Relaxed structures: PtNiAl3

The outermost plane of Al on both faces of a (11-20) film of PtNiAl3 was replaced by Co, Ge or Ru. The film has 20 atoms in its cell. They relaxed, at the in-plane lattice that an earlier step gave it.

A (11-20) film of PtNiAl3, about 8 Å thick, relaxed in PBE:
20
Lattice="5.0874 0 0 0 7.182 0 0 0 19.2198" pbc="T T F"
Al 1.832 1.161 6.514
Al 5.009 3.569 6.463
Al 3.307 6.064 6.528
Ni 4.33 1.207 6.596
Pt 0.77 5.982 6.554
Al 1.85 4.789 8.533
Pt 0.823 2.411 8.622
Al 3.324 2.379 8.554
Ni 4.289 4.76 8.597
Al 4.99 7.18 8.572
Ni 4.289 1.169 10.623
Al 4.99 3.589 10.648
Pt 0.823 6.002 10.598
Al 1.85 1.198 10.687
Al 3.324 5.97 10.666
Ni 4.33 4.798 12.624
Pt 0.77 2.391 12.666
Al 3.307 2.473 12.691
Al 1.832 4.752 12.706
Al 5.009 7.16 12.757

A (11-20) film of PtNiAl3, about 8 Å thick, with Co for the outermost Al, spin-polarized, relaxed in PBE:
20
Lattice="5.0874 0 0 0 7.182 0 0 0 19.2949" pbc="T T F"
Co 4.308 3.784 6.642
Ni 4.489 1.179 6.655
Pt 0.769 5.877 6.668
Co 2.039 0.888 6.863
Co 3.33 6.142 6.974
Al 3.349 2.36 8.525
Pt 0.84 2.487 8.54
Al 1.904 4.817 8.624
Al 0.046 7.171 8.598
Ni 4.364 4.794 8.766
Ni 4.364 1.203 10.528
Al 1.904 1.226 10.671
Al 0.046 3.58 10.697
Al 3.349 5.951 10.77
Pt 0.84 6.078 10.755
Co 3.33 2.551 12.321
Co 2.039 4.479 12.432
Pt 0.769 2.286 12.627
Ni 4.489 4.77 12.64
Co 4.308 0.193 12.653

A (11-20) film of PtNiAl3, about 8 Å thick, with Ge for the outermost Al, relaxed in PBE:
20
Lattice="5.0874 0 0 0 7.182 0 0 0 19.2949" pbc="T T F"
Ge 1.826 1.242 6.356
Ge 4.958 3.545 6.353
Pt 0.834 5.991 6.589
Ni 4.274 1.18 6.663
Ge 3.337 6.096 6.672
Ni 4.295 4.736 8.548
Al 3.316 2.349 8.621
Pt 0.809 2.413 8.623
Al 1.834 4.774 8.612
Al 5.042 7.176 8.638
Ni 4.295 1.145 10.747
Al 1.834 1.183 10.682
Al 5.042 3.585 10.657
Al 3.316 5.94 10.674
Pt 0.809 6.004 10.672
Ge 3.337 2.505 12.623
Ni 4.274 4.771 12.632
Pt 0.834 2.4 12.706
Ge 1.826 4.833 12.939
Ge 4.958 7.136 12.941

A (11-20) film of PtNiAl3, about 8 Å thick, with Ru for the outermost Al, spin-polarized, relaxed in PBE:
20
Lattice="5.0874 0 0 0 7.182 0 0 0 19.2949" pbc="T T F"
Ni 4.626 1.394 6.546
Ru 2.078 1.042 6.622
Pt 0.781 5.478 6.665
Ru 3.172 3.819 6.795
Ru 3.35 6.334 7.076
Al 0.359 7.165 8.416
Al 3.543 2.192 8.557
Pt 0.996 2.512 8.585
Al 2.009 4.828 8.735
Ni 4.523 4.737 8.788
Ni 4.523 1.146 10.507
Al 2.009 1.237 10.559
Al 3.543 5.783 10.738
Pt 0.996 6.103 10.71
Al 0.359 3.574 10.879
Ru 3.35 2.743 12.219
Ru 3.172 0.228 12.5
Pt 0.781 1.887 12.629
Ru 2.078 4.633 12.673
Ni 4.626 4.985 12.748
